Monoclinic PtWTe4 from first principles

PtWTe4 was built from PtMoS4 (P2/m; itself made from PtSe2 by substitution) by replacing Mo by W, then replacing S by Te.

We optimised the atoms and lattice with plane-wave rev-vdW-DF2 in VASP, keeping the symmetry.

Computing times, on virtual CPUs of a shared server
Method | k-points | One run
rev-vdW-DF2 (VASP) | 6×10×5 | 3.4 min on 1 CPU
MS2 (VASP) | 6×10×5 | 2.3 min on 6 CPUs
One run is the wall time to compute the 6-atom cell from scratch, at fixed geometry with those k-points, plus any analysis of its bands, orbitals and charges, which differs between methods.

A machine-learned potential finds that this structure, once disturbed, distorts and gains at least 68 meV per atom. The density of states is a broadened average over interpolated bands, and can be 20% or more from the value at the Fermi level itself.

data_PtWTe4
_symmetry_space_group_name_H-M 'P2/m'
_symmetry_Int_Tables_number 10
_cell_length_a 5.857
_cell_length_b 3.771
_cell_length_c 7.113
_cell_angle_alpha 90
_cell_angle_beta 92.45
_cell_angle_gamma 90
loop_
_atom_site_label
_atom_site_fract_x
_atom_site_fract_y
_atom_site_fract_z
Te1 0.7341 0.5 0.1658
Te2 0.2495 0 0.3308
W1 0 0 0
Pt1 0 0.5 0.5

At 0 K, local-orbital rev-vdW-DF2 in the program CP2K finds no imaginary vibration at the zone centre.

Property | rev-vdW-DF2
Formation energy (eV/atom) | −0.017
Volume per atom (Å³) | 26.17
Density of states at E_F (states/eV per atom) | 0.62

It has no band gap in rev-vdW-DF2, and the states at the Fermi level are mainly W d and Te p.